Orthorhombic Cd3Hg2S5 from first principles

The starting structure is that of CdS (F-43m), with 2/5 of the Cd replaced by Hg in one ordered arrangement.

r2SCAN: meta-GGA DFT (VASP), gave the structure
HSE06: hybrid DFT (VASP), at the r2SCAN geometry
PBEsol: plane-wave DFT (Quantum ESPRESSO), relaxed for itself
PET-OMat-S: machine-learned potential, relaxed for itself

Computing times, on virtual CPUs of a shared Intel Xeon server
Method | k-points | One run
r2SCAN (VASP) | 7×7×7 | not given
PBEsol (Quantum ESPRESSO) | 7×7×7 | 5.2 min on 8 CPUs
HLE17 (VASP) | 7×7×7 | not given
HSE06 (VASP) | 4×4×4 | not given
PET-OMat-S | n/a | under 1 s on 1 CPU
One run is the wall time to compute the 10-atom cell from scratch, at fixed geometry with those k-points, plus any analysis of its bands, orbitals and charges, which differs between methods.

Spin-orbit coupling is left out of the properties listed below, though the crystal holds Hg. The formation energy's elemental references include the S8 molecule.

The crystal is orthorhombic (Imm2). Its primitive cell in POSCAR format:
Cd3Hg2S5
1.0
-4.1786 0 0
0 0 -5.9053
2.0893 -10.4288 -2.9527
S Cd Hg
5 3 2
Direct
0.6993 0.5484 0.3986
0.3007 0.9469 0.6014
0.9012 0.3513 0.8023
0.5 0.751 0
0.0988 0.1536 0.1977
0.4005 0.5988 0.8011
0 0.998 0
0.5995 0.3998 0.1989
0.1994 0.8017 0.3988
0.8006 0.2005 0.6012

Cd has 4 S at 2.55 Å; Hg has 4 S at 2.57 Å.

Property | Method and value
Band gap (eV) | r2SCAN gives 0.69, HSE06 gives 1.29, PBEsol gives 0.23
Formation energy (eV/atom) | r2SCAN gives −0.553, PBEsol gives −0.447, PET-OMat-S gives −0.436
Volume per atom (Å³) | r2SCAN gives 25.73, PBEsol gives 25.07, PET-OMat-S gives 26.47
Bulk modulus (GPa) | PET-OMat-S gives 52
Harmonic-mean electron mass (m_e) | r2SCAN gives 0.090
Harmonic-mean hole mass (m_e) | r2SCAN gives 0.24

In r2SCAN the gap is direct; the valence edge is mainly S p; the conduction edge is mainly S s, Hg s and Cd s.

At 0 K, PET-OMat-S finds no imaginary vibration in a supercell of 80 atoms.